Relaxed structures: Pd8Ag

The outermost plane of Pd on both faces of a (100) film of Pd8Ag was replaced by Co, Pt or Au. The film has 18 atoms in its cell. They relaxed, at the in-plane lattice that an earlier step gave it.

A (100) film of Pd8Ag, about 8 Å thick ({110} on the underlying cubic axes), relaxed in PBEsol (VASP):
18
Lattice="8.2499 0 0 0 3.8996 0 0 0 19.8899" pbc="T T F"
Pd 0 0 6.634
Pd 2.703 0 6.574
Pd 5.547 0 6.574
Ag 4.125 1.95 7.774
Pd 1.36 1.95 7.888
Pd 6.89 1.95 7.888
Pd 2.745 0 9.244
Pd 5.505 0 9.244
Pd 0 0 9.312
Pd 1.38 1.95 10.646
Pd 4.125 1.95 10.578
Pd 6.87 1.95 10.646
Pd 2.765 0 12.002
Pd 5.485 0 12.002
Ag 0 0 12.116
Pd 1.422 1.95 13.315
Pd 4.125 1.95 13.256
Pd 6.828 1.95 13.315

A (100) film of Pd8Ag, about 8 Å thick ({110} on the underlying cubic axes), with Co for the outermost Pd, spin-polarized, relaxed in PBEsol (VASP):
18
Lattice="8.2499 0 0 0 3.8996 0 0 0 19.7408" pbc="T T F"
Co 2.375 0 6.705
Co 5.875 0 6.705
Co 0 0 6.852
Ag 4.125 1.95 7.514
Pd 1.349 1.95 7.785
Pd 6.901 1.95 7.785
Pd 2.747 0 9.126
Pd 5.502 0 9.126
Pd 0 0 9.293
Pd 4.125 1.95 10.448
Pd 1.378 1.95 10.615
Pd 6.872 1.95 10.615
Pd 2.776 0 11.956
Pd 5.474 0 11.956
Ag 0 0 12.227
Co 4.125 1.95 12.889
Co 1.75 1.95 13.036
Co 6.5 1.95 13.036

A (100) film of Pd8Ag, about 8 Å thick ({110} on the underlying cubic axes), with Pt for the outermost Pd, relaxed in PBEsol (VASP):
18
Lattice="8.2499 0 0 0 3.8996 0 0 0 19.7408" pbc="T T F"
Pt 0 0 6.544
Pt 2.727 0 6.517
Pt 5.523 0 6.517
Pd 1.364 1.95 7.741
Ag 4.125 1.95 7.738
Pd 6.886 1.95 7.741
Pd 0 0 9.209
Pd 2.741 0 9.192
Pd 5.509 0 9.192
Pd 1.384 1.95 10.549
Pd 4.125 1.95 10.532
Pd 6.866 1.95 10.549
Ag 0 0 12.003
Pd 2.761 0 11.999
Pd 5.489 0 11.999
Pt 1.398 1.95 13.224
Pt 4.125 1.95 13.197
Pt 6.852 1.95 13.224

A (100) film of Pd8Ag, about 8 Å thick ({110} on the underlying cubic axes), with Au for the outermost Pd, relaxed in PBEsol (VASP):
18
Lattice="8.2499 0 0 0 3.8996 0 0 0 19.7408" pbc="T T F"
Au 2.725 0 6.348
Au 5.525 0 6.348
Au 0 0 6.412
Ag 4.125 1.95 7.707
Pd 1.363 1.95 7.804
Pd 6.887 1.95 7.804
Pd 0 0 9.221
Pd 2.741 0 9.165
Pd 5.508 0 9.165
Pd 4.125 1.95 10.52
Pd 1.384 1.95 10.576
Pd 6.866 1.95 10.576
Pd 2.762 0 11.937
Pd 5.488 0 11.937
Ag 0 0 12.033
Au 4.125 1.95 13.328
Au 1.4 1.95 13.392
Au 6.85 1.95 13.392
